Relaxed structures: Pd12Au3Sb

One point defect at a time was put into Pd12Au3Sb: Pd vacancy (site 4 of 5); Au-on-Pd antisite (site 5 of 5); Au vacancy (site 1 of 2). The perfect cell has 32 atoms. Its lattice was held, and the atoms relaxed.

Pd12Au3Sb (P4/mmm), relaxed in r2SCAN:
{"group": "P4/mmm", "cell": {"a": 4.008, "c": 15.627}, "sites": [["Au", "1c", 0.5, 0.5, 0], ["Au", "2h", 0.5, 0.5, 0.2492], ["Pd", "1a", 0, 0, 0], ["Pd", "1b", 0, 0, 0.5], ["Pd", "2g", 0, 0, 0.249], ["Pd", "4i", 0, 0.5, 0.1244], ["Pd", "4i", 0, 0.5, 0.3759], ["Sb", "1d", 0.5, 0.5, 0.5]]}

Pd12Au3Sb (P4/mmm), relaxed in PBEsol:
{"group": "P4/mmm", "cell": {"a": 3.963, "c": 15.576}, "sites": [["Au", "1c", 0.5, 0.5, 0], ["Au", "2h", 0.5, 0.5, 0.2487], ["Pd", "1a", 0, 0, 0], ["Pd", "1b", 0, 0, 0.5], ["Pd", "2g", 0, 0, 0.2486], ["Pd", "4i", 0, 0.5, 0.1242], ["Pd", "4i", 0, 0.5, 0.375], ["Sb", "1d", 0.5, 0.5, 0.5]]}

Pd12Au3Sb (P4/mmm), relaxed in r2SCAN+D3(BJ)-ATM:
{"group": "P4/mmm", "cell": {"a": 3.994, "c": 15.59}, "sites": [["Au", "1c", 0.5, 0.5, 0], ["Au", "2h", 0.5, 0.5, 0.2493], ["Pd", "1a", 0, 0, 0], ["Pd", "1b", 0, 0, 0.5], ["Pd", "2g", 0, 0, 0.249], ["Pd", "4i", 0, 0.5, 0.1244], ["Pd", "4i", 0, 0.5, 0.3758], ["Sb", "1d", 0.5, 0.5, 0.5]]}

A neutral Pd vacancy (site 4 of 5) in Pd12Au3Sb (P4/mmm), 32-atom cell, relaxed in r2SCAN:
31
Lattice="-4.0077 4.0077 0 -4.0077 -4.0077 0 4.0077 0 15.6273" pbc="T T T"
Au -5.966 -2.004 0.063
Au -2.05 -2.004 0.063
Pd -4.008 -0.001 0.058
Pd 0 0.001 0.058
Pd -6.012 0 1.947
Pd -2.004 0 1.947
Pd -4.008 2.004 1.949
Au -2.054 -2.004 3.833
Pd -4.008 -0.004 3.84
Pd 0 0.004 3.84
Au -1.954 2.004 3.833
Pd -4.008 -2.004 5.842
Pd -6.012 0 5.831
Pd -2.004 0 5.831
Pd -4.008 2.004 5.828
Sb -1.993 -2.004 7.794
Pd -4.008 0.007 7.792
Pd 0 -0.007 7.792
Sb -2.014 2.004 7.794
Pd -2.004 0 9.749
Pd 2.004 0 9.749
Pd 0 2.004 9.743
Pd 0 -2.004 9.765
Au -2.005 -2.004 11.752
Pd -4.008 -0.003 11.752
Pd 0 0.003 11.752
Au -2.003 2.004 11.752
Pd 0 -2.004 13.721
Pd -2.004 0 13.73
Pd 2.004 0 13.73
Pd 0 2.004 13.713

A neutral Pd vacancy (site 4 of 5) in Pd12Au3Sb (P4/mmm), 32-atom cell, relaxed in PBEsol:
31
Lattice="-3.9629 3.9629 0 -3.9629 -3.9629 0 3.9629 0 15.5758" pbc="T T T"
Au -5.9 -1.981 0.061
Au -2.026 -1.981 0.061
Pd -3.963 0.001 0.053
Pd 0 -0.001 0.053
Pd -5.944 0 1.937
Pd -1.981 0 1.937
Pd -3.963 1.981 1.938
Au -2.032 -1.981 3.811
Pd -3.963 0.002 3.826
Pd 0 -0.002 3.826
Au -1.931 1.981 3.811
Pd -3.963 -1.981 5.807
Pd -5.944 0 5.8
Pd -1.981 0 5.8
Pd -3.963 1.981 5.799
Sb -1.972 -1.981 7.768
Pd -3.963 0.003 7.767
Pd 0 -0.003 7.767
Sb -1.991 1.981 7.768
Pd 0 -1.981 9.745
Pd -1.981 0 9.731
Pd 1.981 0 9.731
Pd 0 1.981 9.728
Au -1.982 -1.981 11.721
Pd -3.963 -0.003 11.718
Pd 0 0.003 11.718
Au -1.981 1.981 11.721
Pd 0 -1.981 13.677
Pd -1.981 0 13.686
Pd 1.981 0 13.686
Pd 0 1.981 13.672

A neutral Au-on-Pd antisite (site 5 of 5) in Pd12Au3Sb (P4/mmm), 32-atom cell, relaxed in r2SCAN:
32
Lattice="-4.0077 4.0077 0 -4.0077 -4.0077 0 4.0077 0 15.6273" pbc="T T T"
Pd -4.008 -2.004 1.93
Pd -6.012 0 1.919
Pd -2.004 0 1.919
Pd -4.008 2.004 1.904
Au -1.965 -2.004 3.856
Pd -4.008 0.015 3.856
Pd 0 -0.015 3.856
Au -2.043 2.004 3.856
Au -4.008 -2.004 5.749
Pd -6.012 0 5.879
Pd -2.004 0 5.879
Pd -4.008 2.004 5.917
Pd -4.008 -0.091 7.818
Pd 0 0.091 7.818
Sb -1.934 -2.004 7.884
Sb -2.074 2.004 7.884
Pd 0 -2.004 9.772
Pd -2.004 0 9.777
Pd 2.004 0 9.777
Pd 0 2.004 9.808
Au -2.001 -2.004 11.753
Pd -4.008 0.001 11.755
Pd 0 -0.001 11.755
Au -2.007 2.004 11.753
Pd 0 -2.004 13.688
Pd -2.004 0 13.688
Pd 2.004 0 13.688
Pd 0 2.004 13.691
Au -2 -2.004 15.617
Au 2 -2.004 15.617
Pd -4.008 0.001 15.615
Pd 0 -0.001 15.615

A neutral Au-on-Pd antisite (site 5 of 5) in Pd12Au3Sb (P4/mmm), 32-atom cell, relaxed in PBEsol:
32
Lattice="-3.9629 3.9629 0 -3.9629 -3.9629 0 3.9629 0 15.5758" pbc="T T T"
Pd -3.963 -1.981 1.921
Pd -5.944 0 1.912
Pd -1.981 0 1.912
Pd -3.963 1.981 1.898
Au -1.949 -1.981 3.839
Pd -3.963 0.012 3.842
Pd 0 -0.012 3.842
Au -2.014 1.981 3.839
Au -3.963 -1.981 5.741
Pd -5.944 0 5.847
Pd -1.981 0 5.847
Pd -3.963 1.981 5.873
Sb -1.913 -1.981 7.85
Pd -3.963 -0.076 7.793
Pd 0 0.076 7.793
Sb -2.05 1.981 7.85
Pd 0 -1.981 9.755
Pd -1.981 0 9.755
Pd 1.981 0 9.755
Pd 0 1.981 9.776
Au -1.98 -1.981 11.719
Pd -3.963 0 11.719
Pd 0 0 11.719
Au -1.982 1.981 11.719
Pd 0 -1.981 13.645
Pd -1.981 0 13.645
Pd 1.981 0 13.645
Pd 0 1.981 13.649
Au -1.978 -1.981 15.567
Au 1.978 -1.981 15.567
Pd -3.963 0.001 15.565
Pd 0 -0.001 15.565

A neutral Au vacancy (site 1 of 2) in Pd12Au3Sb (P4/mmm), 32-atom cell, relaxed in r2SCAN:
{"group": "I4/mmm", "cell": {"a": 5.668, "c": 31.255}, "sites": [["Au", "2b", 0, 0, 0.5], ["Au", "4e", 0, 0, 0.1233], ["Au", "4e", 0, 0, 0.3776], ["Pd", "4c", 0, 0.5, 0], ["Pd", "4d", 0, 0.5, 0.25], ["Pd", "8g", 0, 0.5, 0.1225], ["Pd", "16m", 0.2448, 0.2448, 0.0596], ["Pd", "16m", 0.2496, 0.2496, 0.313], ["Sb", "4e", 0, 0, 0.2498]]}

A neutral Au vacancy (site 1 of 2) in Pd12Au3Sb (P4/mmm), 32-atom cell, relaxed in PBEsol:
{"group": "I4/mmm", "cell": {"a": 5.604, "c": 31.152}, "sites": [["Au", "2b", 0, 0, 0.5], ["Au", "4e", 0, 0, 0.1231], ["Au", "4e", 0, 0, 0.3778], ["Pd", "4c", 0, 0.5, 0], ["Pd", "4d", 0, 0.5, 0.25], ["Pd", "8g", 0, 0.5, 0.1224], ["Pd", "16m", 0.245, 0.245, 0.0595], ["Pd", "16m", 0.2496, 0.2496, 0.3135], ["Sb", "4e", 0, 0, 0.2498]]}

A neutral Au vacancy (site 1 of 2) in Pd12Au3Sb (P4/mmm), 32-atom cell, relaxed in r2SCAN+D3(BJ)-ATM:
{"group": "I4/mmm", "cell": {"a": 5.649, "c": 31.18}, "sites": [["Au", "2b", 0, 0, 0.5], ["Au", "4e", 0, 0, 0.1234], ["Au", "4e", 0, 0, 0.3776], ["Pd", "4c", 0, 0.5, 0], ["Pd", "4d", 0, 0.5, 0.25], ["Pd", "8g", 0, 0.5, 0.1225], ["Pd", "16m", 0.2446, 0.2446, 0.0595], ["Pd", "16m", 0.2496, 0.2496, 0.3131], ["Sb", "4e", 0, 0, 0.2498]]}
